Relaxed structures: Ru4FeIr4

Films of Ru4FeIr4 were cut with (100) or (110) faces. Each has the bulk's composition, and bare surfaces. Indices refer to the conventional cell of the ordered crystal (I4/mmm). The in-plane lattice was held at the bulk's, and all atoms relaxed.

Ru4FeIr4 (I4/mmm), spin-polarized, relaxed in r2SCAN:
{"group": "I4/mmm", "cell": {"a": 8.066, "c": 3.792}, "sites": [["Fe", "2a", 0, 0, 0], ["Ir", "8h", 0.1676, 0.1676, 0.5], ["Ru", "8i", 0, 0.338, 0]]}

The (100) surface of Ru4FeIr4 (I4/mmm), 8.0 Å film, spin-polarized, relaxed in r2SCAN:
18
Lattice="8.0661 0 0 0 3.7925 0 0 0 19.6613" pbc="T T F"
Ru 0 0 6.589
Ir 2.721 0 6.601
Ir 5.346 0 6.601
Fe 4.033 1.896 7.743
Ru 1.294 1.896 7.8
Ru 6.772 1.896 7.8
Ru 0 0 9.091
Ir 2.675 0 9.176
Ir 5.391 0 9.176
Ir 1.358 1.896 10.485
Ir 6.708 1.896 10.485
Ru 4.033 1.896 10.57
Fe 0 0 11.919
Ru 2.739 0 11.861
Ru 5.327 0 11.861
Ir 1.312 1.896 13.06
Ru 4.033 1.896 13.072
Ir 6.754 1.896 13.06

The (100) surface of Ru4FeIr4 (I4/mmm), 8.0 Å film, spin-polarized, relaxed in PBEsol:
18
Lattice="8.0083 0 0 0 3.7614 0 0 0 19.6613" pbc="T T F"
Ru 0 0 6.595
Ir 2.706 0 6.626
Ir 5.302 0 6.626
Ru 1.319 1.881 7.793
Fe 4.004 1.881 7.812
Ru 6.689 1.881 7.793
Ru 0 0 9.103
Ir 2.672 0 9.179
Ir 5.337 0 9.179
Ir 1.332 1.881 10.482
Ir 6.676 1.881 10.482
Ru 4.004 1.881 10.558
Fe 0 0 11.85
Ru 2.685 0 11.868
Ru 5.323 0 11.868
Ir 1.298 1.881 13.035
Ir 6.71 1.881 13.035
Ru 4.004 1.881 13.066

The (110) surface of Ru4FeIr4 (I4/mmm), 11.3 Å film, spin-polarized, relaxed in r2SCAN:
18
Lattice="6.0105 -0.0019 0 -1.1954 3.5992 0 0 0 22.4711" pbc="T T F"
Ir 0 0 6.614
Ru 3.686 1.224 6.565
Ru 1.129 2.373 6.565
Ir 1.852 0.615 8.336
Ir 2.964 2.982 8.336
Fe -0.598 1.8 8.381
Ir 0 0 10.304
Ru 3.588 1.192 10.339
Ru 1.227 2.406 10.339
Ru 1.825 0.606 12.132
Ru 2.99 2.991 12.132
Ir -0.598 1.8 12.168
Fe 0 0 14.09
Ir 3.561 1.183 14.135
Ir 1.254 2.415 14.135
Ru 1.727 0.574 15.906
Ir -0.598 1.8 15.857
Ru 3.088 3.024 15.906

The (110) surface of Ru4FeIr4 (I4/mmm), 11.3 Å film, spin-polarized, relaxed in PBEsol:
18
Lattice="5.9668 0 0 -1.1856 3.5697 0 0 0 22.4711" pbc="T T F"
Ir 0 0 6.643
Ru 3.645 1.211 6.592
Ru 1.136 2.359 6.592
Ir 1.816 0.603 8.366
Fe -0.593 1.785 8.371
Ir 2.965 2.967 8.366
Ir 0 0 10.294
Ru 3.569 1.185 10.335
Ru 1.212 2.384 10.335
Ru 1.805 0.6 12.136
Ru 2.976 2.97 12.136
Ir -0.593 1.785 12.177
Fe 0 0 14.1
Ir 3.558 1.182 14.105
Ir 1.223 2.388 14.105
Ir -0.593 1.785 15.828
Ru 1.729 0.574 15.879
Ru 3.053 2.996 15.879
